Relaxed structures: SnSb2Te4

In SnSb2Te4, one Sb atom in 8 was replaced by Ag or Au. All runs used one cell of 28 atoms, in which the atoms and the lattice relaxed.

SnSb2Te4 (R-3m), relaxed in rVV10 (our DFT code):
{"group": "R-3m", "cell": {"a": 4.437, "c": 41.927}, "sites": [["Sb", "6c", 0, 0, 0.427], ["Sn", "3a", 0, 0, 0], ["Te", "6c", 0, 0, 0.1338], ["Te", "6c", 0, 0, 0.2875]]}

Ag substituting for Sb in SnSb2Te4 (R-3m), 1 in 8, relaxed in rVV10 (our DFT code):
{"group": "R3m", "cell": {"a": 8.801, "c": 41.543}, "sites": [["Ag", "3a", 0, 0, 0.9297], ["Sb", "3a", 0, 0, 0.0743], ["Sb", "9b", 0.0027, 0.5013, 0.0711], ["Sb", "9b", 0.0057, 0.5028, 0.9292], ["Sn", "3a", 0, 0, 0.5056], ["Sn", "9b", 0.0028, 0.5014, 0.5001], ["Te", "3a", 0, 0, 0.2121], ["Te", "3a", 0, 0, 0.3628], ["Te", "3a", 0, 0, 0.6358], ["Te", "3a", 0, 0, 0.7864], ["Te", "9b", 0.0048, 0.5024, 0.6335], ["Te", "9b", 0.1681, 0.3362, 0.6975], ["Te", "9b", 0.1684, 0.3368, 0.1205], ["Te", "9b", 0.1715, 0.343, 0.546]]}

Ag substituting for Sb in SnSb2Te4 (R-3m), 1 in 8, relaxed in r2SCAN+rVV10 (VASP):
{"group": "R3m", "cell": {"a": 8.604, "c": 41.352}, "sites": [["Ag", "3a", 0, 0, 0.929], ["Sb", "3a", 0, 0, 0.0752], ["Sb", "9b", 0.0027, 0.5013, 0.0727], ["Sb", "9b", 0.0063, 0.5031, 0.9279], ["Sn", "3a", 0, 0, 0.5048], ["Sn", "9b", 0.0029, 0.5014, 0.5001], ["Te", "3a", 0, 0, 0.2113], ["Te", "3a", 0, 0, 0.3647], ["Te", "3a", 0, 0, 0.6345], ["Te", "3a", 0, 0, 0.7872], ["Te", "9b", 0.0029, 0.5014, 0.632], ["Te", "9b", 0.1682, 0.3363, 0.6989], ["Te", "9b", 0.1684, 0.3368, 0.1212], ["Te", "9b", 0.1713, 0.3426, 0.5449]]}

Ag substituting for Sb in SnSb2Te4 (R-3m), 1 in 8, relaxed in optB88-vdW (CP2K):
{"group": "R3m", "cell": {"a": 8.837, "c": 41.847}, "sites": [["Ag", "3a", 0, 0, 0.5709], ["Sb", "3a", 0, 0, 0.4251], ["Sb", "9b", 0.168, 0.336, 0.7622], ["Sb", "9b", 0.1697, 0.3394, 0.9042], ["Sn", "3a", 0, 0, 0.9936], ["Sn", "9b", 0.168, 0.336, 0.3335], ["Te", "3a", 0, 0, 0.1371], ["Te", "3a", 0, 0, 0.2879], ["Te", "3a", 0, 0, 0.7136], ["Te", "3a", 0, 0, 0.8644], ["Te", "9b", 0.0031, 0.5016, 0.1354], ["Te", "9b", 0.004, 0.502, 0.7129], ["Te", "9b", 0.0106, 0.5053, 0.2875], ["Te", "9b", 0.1691, 0.3381, 0.2002]]}

Au substituting for Sb in SnSb2Te4 (R-3m), 1 in 8, relaxed in rVV10 (our DFT code):
{"group": "R3m", "cell": {"a": 8.803, "c": 41.478}, "sites": [["Au", "3a", 0, 0, 0.9329], ["Sb", "3a", 0, 0, 0.0749], ["Sb", "9b", 0.0023, 0.5012, 0.0707], ["Sb", "9b", 0.0041, 0.502, 0.9285], ["Sn", "3a", 0, 0, 0.5069], ["Sn", "9b", 0.0026, 0.5013, 0.4997], ["Te", "3a", 0, 0, 0.2119], ["Te", "3a", 0, 0, 0.3619], ["Te", "3a", 0, 0, 0.6356], ["Te", "3a", 0, 0, 0.7861], ["Te", "9b", 0.0054, 0.5027, 0.6333], ["Te", "9b", 0.1684, 0.3368, 0.6974], ["Te", "9b", 0.1689, 0.3378, 0.1206], ["Te", "9b", 0.1726, 0.3451, 0.5465]]}

Au substituting for Sb in SnSb2Te4 (R-3m), 1 in 8, relaxed in optB88-vdW (CP2K):
{"group": "R3m", "cell": {"a": 8.837, "c": 41.733}, "sites": [["Au", "3a", 0, 0, 0.5686], ["Sb", "3a", 0, 0, 0.4243], ["Sb", "9b", 0.1678, 0.3356, 0.7627], ["Sb", "9b", 0.1687, 0.3373, 0.9049], ["Sn", "3a", 0, 0, 0.992], ["Sn", "9b", 0.1678, 0.3355, 0.3339], ["Te", "3a", 0, 0, 0.1382], ["Te", "3a", 0, 0, 0.2882], ["Te", "3a", 0, 0, 0.714], ["Te", "3a", 0, 0, 0.8647], ["Te", "9b", 0.004, 0.502, 0.1354], ["Te", "9b", 0.0054, 0.5027, 0.7126], ["Te", "9b", 0.0143, 0.5071, 0.2865], ["Te", "9b", 0.1705, 0.341, 0.2006]]}
